Relaxed structures: Sc5Ag4In

In Sc5Ag4In, every In atom was replaced by Cd or Sn. Each began in the structure of Sc5Ag4In, and the atoms and the lattice relaxed within its symmetry.

Sc5Ag4In (P4/mmm), relaxed in mBEEF (VASP):
{"group": "P4/mmm", "cell": {"a": 3.472, "c": 17.124}, "sites": [["Ag", "2h", 0.5, 0.5, 0.0976], ["Ag", "2h", 0.5, 0.5, 0.2966], ["In", "1d", 0.5, 0.5, 0.5], ["Sc", "1a", 0, 0, 0], ["Sc", "2g", 0, 0, 0.1971], ["Sc", "2g", 0, 0, 0.3913]]}

Sc5Ag4In (P4/mmm), relaxed in r2SCAN-L (VASP):
{"group": "P4/mmm", "cell": {"a": 3.438, "c": 17.392}, "sites": [["Ag", "2h", 0.5, 0.5, 0.0973], ["Ag", "2h", 0.5, 0.5, 0.294], ["In", "1d", 0.5, 0.5, 0.5], ["Sc", "1a", 0, 0, 0], ["Sc", "2g", 0, 0, 0.1962], ["Sc", "2g", 0, 0, 0.3909]]}

Sc5Ag4Cd (P4/mmm), relaxed in PBEsol (VASP):
{"group": "P4/mmm", "cell": {"a": 3.404, "c": 17.04}, "sites": [["Ag", "2h", 0.5, 0.5, 0.0979], ["Ag", "2h", 0.5, 0.5, 0.2961], ["Cd", "1d", 0.5, 0.5, 0.5], ["Sc", "1a", 0, 0, 0], ["Sc", "2g", 0, 0, 0.1964], ["Sc", "2g", 0, 0, 0.3922]]}

Sc5Ag4Cd (P4/mmm), relaxed in r2SCAN-L (VASP):
{"group": "P4/mmm", "cell": {"a": 3.444, "c": 17.249}, "sites": [["Ag", "2h", 0.5, 0.5, 0.0978], ["Ag", "2h", 0.5, 0.5, 0.2962], ["Cd", "1d", 0.5, 0.5, 0.5], ["Sc", "1a", 0, 0, 0], ["Sc", "2g", 0, 0, 0.1967], ["Sc", "2g", 0, 0, 0.3923]]}

Sc5Ag4Sn (P4/mmm), relaxed in PBEsol (VASP):
{"group": "P4/mmm", "cell": {"a": 3.403, "c": 17.166}, "sites": [["Ag", "2h", 0.5, 0.5, 0.0966], ["Ag", "2h", 0.5, 0.5, 0.2905], ["Sc", "1a", 0, 0, 0], ["Sc", "2g", 0, 0, 0.1949], ["Sc", "2g", 0, 0, 0.3897], ["Sn", "1d", 0.5, 0.5, 0.5]]}

Sc5Ag4Sn (P4/mmm), relaxed in r2SCAN-L (VASP):
{"group": "P4/mmm", "cell": {"a": 3.453, "c": 17.277}, "sites": [["Ag", "2h", 0.5, 0.5, 0.0971], ["Ag", "2h", 0.5, 0.5, 0.2916], ["Sc", "1a", 0, 0, 0], ["Sc", "2g", 0, 0, 0.1962], ["Sc", "2g", 0, 0, 0.3912], ["Sn", "1d", 0.5, 0.5, 0.5]]}

Sc5Ag4Cd (P4/mmm), held on the lattice of Sc5Ag4In, relaxed in r2SCAN (VASP):
{"group": "P4/mmm", "cell": {"a": 3.434, "c": 17.388}, "sites": [["Ag", "2h", 0.5, 0.5, 0.0975], ["Ag", "2h", 0.5, 0.5, 0.2956], ["Cd", "1d", 0.5, 0.5, 0.5], ["Sc", "1a", 0, 0, 0], ["Sc", "2g", 0, 0, 0.1962], ["Sc", "2g", 0, 0, 0.3913]]}

Sc5Ag4Cd (P4/mmm), held on the lattice of Sc5Ag4In, relaxed in PBEsol (VASP):
{"group": "P4/mmm", "cell": {"a": 3.397, "c": 17.207}, "sites": [["Ag", "2h", 0.5, 0.5, 0.0977], ["Ag", "2h", 0.5, 0.5, 0.2958], ["Cd", "1d", 0.5, 0.5, 0.5], ["Sc", "1a", 0, 0, 0], ["Sc", "2g", 0, 0, 0.1963], ["Sc", "2g", 0, 0, 0.3918]]}

Sc5Ag4Cd (P4/mmm), held on the lattice of Sc5Ag4In, relaxed in r2SCAN-L (VASP):
{"group": "P4/mmm", "cell": {"a": 3.438, "c": 17.39}, "sites": [["Ag", "2h", 0.5, 0.5, 0.0978], ["Ag", "2h", 0.5, 0.5, 0.2959], ["Cd", "1d", 0.5, 0.5, 0.5], ["Sc", "1a", 0, 0, 0], ["Sc", "2g", 0, 0, 0.1967], ["Sc", "2g", 0, 0, 0.392]]}
